Relaxed structures: Zn3InGaO6

One point defect at a time was put into Zn3InGaO6: O vacancy (site 2 of 6); O vacancy (site 5 of 6); Zn vacancy (site 2 of 3). The perfect cell has 33 atoms. Its lattice was held, and the atoms relaxed.

A neutral O vacancy (site 2 of 6) in Zn3InGaO6 (R3m), 33-atom cell, relaxed in PBEsol:
32
Lattice="5.6975 0 0 2.8487 0 -4.9341 -1.8992 13.7916 0" pbc="T T T"
O 2.848 3.65 -4.933
Zn 6.671 8.248 -4.894
O 6.653 10.197 -4.925
Zn 2.847 10.844 -4.93
O 2.843 12.781 -4.925
In 5.696 0.103 -3.288
O 3.791 1.156 -3.276
O 5.696 3.65 -3.291
Ga 5.698 5.567 -3.289
O 5.699 7.559 -3.288
Zn 3.822 8.248 -3.33
O 3.804 10.197 -3.298
Zn 5.695 10.844 -3.293
O 5.692 12.781 -3.299
O 3.772 5.601 -3.244
Zn 3.68 3.118 -3.085
In 2.851 0.052 -1.645
O 0.963 1.157 -1.645
Zn 1.181 3.119 -1.645
O 1.003 5.595 -1.645
Ga 2.849 5.832 -1.645
O 2.847 7.728 -1.645
Zn 0.904 8.257 -1.645
O 0.939 10.207 -1.645
Zn 2.853 10.817 -1.645
O 2.859 12.766 -1.645
Zn 3.68 3.118 -0.204
In -0.001 0.103 -0.002
O 3.791 1.156 -0.013
Ga 0 5.567 0
O 3.772 5.601 -0.045
O 0.002 7.559 -0.002

A neutral O vacancy (site 5 of 6) in Zn3InGaO6 (R3m), 33-atom cell, relaxed in PBEsol:
32
Lattice="5.6975 0 0 2.8487 0 -4.9341 -1.8992 13.7916 0" pbc="T T T"
In 5.708 0.112 -3.313
O 3.799 1.17 -3.286
Zn 3.8 3.131 -3.288
O 5.729 3.655 -3.341
O 3.8 5.6 -3.289
Ga 5.706 5.636 -3.302
O 5.689 7.625 -3.272
Zn 3.799 8.25 -3.29
O 3.798 10.229 -3.29
Zn 5.7 10.831 -3.295
O 5.702 12.808 -3.282
O 2.84 7.625 -1.662
O 2.853 12.808 -1.652
In 2.86 0.112 -1.621
O 0.95 1.17 -1.648
Zn 0.952 3.131 -1.646
O 2.88 3.655 -1.593
O 0.951 5.6 -1.645
Ga 2.857 5.636 -1.632
Zn 0.95 8.25 -1.645
O 0.949 10.229 -1.644
Zn 2.851 10.831 -1.639
In 5.662 0.129 0
Zn 3.801 2.812 0
O -0.056 3.655 0
Ga -0.012 5.636 0
O 3.8 5.727 0
O 0.021 7.625 0
Zn 3.799 8.21 0
O 3.797 10.2 0
Zn -0.007 10.833 0
O -0.02 12.811 0

A neutral Zn vacancy (site 2 of 3) in Zn3InGaO6 (R3m), 33-atom cell, spin-polarized, relaxed in PBEsol:
32
Lattice="5.6975 0 0 2.8487 0 -4.9341 -1.8992 13.7916 0" pbc="T T T"
In 5.712 0.037 -3.309
O 3.799 1.107 -3.293
Zn 3.797 3.021 -3.291
Ga 5.7 5.658 -3.292
O 3.799 5.883 -3.29
O 5.72 7.685 -3.327
Zn 3.798 8.171 -3.291
O 3.8 10.162 -3.295
Zn 5.691 10.781 -3.271
O 5.716 12.716 -3.249
O 5.52 3.784 -2.984
O 2.672 3.784 -1.95
Zn 2.843 10.781 -1.663
O 2.867 12.716 -1.685
In 2.863 0.037 -1.625
O 0.951 1.107 -1.641
Zn 0.948 3.021 -1.643
Ga 2.851 5.658 -1.642
O 0.95 5.883 -1.644
O 2.871 7.685 -1.608
Zn 0.95 8.171 -1.643
O 0.951 10.162 -1.639
In 5.678 0.02 0
O 3.807 1.023 0
O 0.348 3.785 0
O 3.797 5.591 0
Ga -0.005 5.658 0
O -0.047 7.684 0
Zn 3.796 8.278 0
O 3.79 10.238 0
Zn 0.006 10.781 0
O -0.029 12.716 0
